Hexagonal Ta2RuAl3 from first principles

Ta2RuAl3 was derived from Nb2RuAl3 (P63/mmc) by replacing Nb by Ta.

How was it computed?
The geometry is from r2SCAN (our DFT code, 500 eV cutoff) under symmetry constraints. Values from PBEsol (our DFT code) follow a separate relaxation.

Computing times, on virtual CPUs of a shared Intel Xeon server
Method | k-points | One run
r2SCAN (our DFT code) | 8×8×4 | 93 s on 1 CPU
PBEsol (our DFT code) | 8×8×4 | 33 s on 1 CPU
MS1 (VASP) | 8×8×4 | not given
revTPSS (VASP) | 8×8×4 | not given
HSE06 (our DFT code) | 8×8×4 | 86 s on 8 CPUs
HSE12s+SOC (our DFT code) | 8×8×4 | 6.8 min on 16 CPUs
PBEsol+DMFT (w2dynamics) | 8×8×4 | not given
One run is the wall time to compute the 12-atom cell from scratch, at fixed geometry with those k-points, plus any analysis of its bands, orbitals and charges, which differs between methods. DMFT's k-points and times are for primitive cells, which can have fewer atoms, and one run covers its bands and all the iterations of its loop.

The resistivity is only the part that phonons cause in a perfect, ordered crystal, by the Boltzmann equation with harmonic phonons and no thermal expansion. In tests, half of 74 compounds measured 1.1 to 2 times r2SCAN's value, or 1.2 to 2.1 times PBEsol's, in part from their defects. A quarter measured more, carbides often several times as much, and a few about a third less than was computed. Spin-orbit coupling is left out, and can matter with Ta: in tests with Ta, W, Re, Ir and Pt, leaving it out put the resistivity 4 to 36% low. With a mean free path under about 3 nm a real metal's resistivity begins to saturate. That is left out, and may be why PBEsol puts titanium's and vanadium's about 25% high. Vanadium's is 60% high in r2SCAN, which makes its coupling too strong. The mean over directions is the inverse of the mean conductivity, and is near a polycrystal's value.

Where are the atoms?
The crystal is hexagonal (P63/mmc). Its primitive cell in fractional coordinates:
a, b, c = 5.118, 5.118, 8.071 Å; α, β, γ = 90°, 90°, 120°
Al 0.8314 0.6628 0.25
Al 0.1686 0.3372 0.75
Al 0.1686 0.8314 0.75
Al 0.8314 0.1686 0.25
Al 0.3372 0.1686 0.25
Al 0.6628 0.8314 0.75
Ta 0.3333 0.6667 0.0693
Ta 0.6667 0.3333 0.9307
Ta 0.6667 0.3333 0.5693
Ta 0.3333 0.6667 0.4307
Ru 0 0 0
Ru 0 0 0.5

What does the calculation predict?
Property | r2SCAN | PBEsol
Formation energy (eV/atom) | −0.500 | −0.421
Volume per atom (Å³) | 15.25 | 15.11
Resistivity from phonons at 300 K (mean over directions), in μΩ cm | 60.1 | 50.7
Bulk modulus (GPa) | n/a | 191

It has no band gap in r2SCAN, and the states at the Fermi level are mainly Ta d and Ru d. It has none in HSE06 or HSE12s+SOC either. Dynamical mean-field theory (PBEsol+DMFT in w2dynamics; U = 4.7 eV and J = 0.62 eV on Ru d) describes the paramagnet at 600 K. Such results depend on U and J. The paramagnet is a Fermi liquid. It has a mass enhancement of 1.1 and no large unscreened d moment.

What is known of its stability?
At 0 K, r2SCAN finds no imaginary vibration in a supercell of 96 atoms.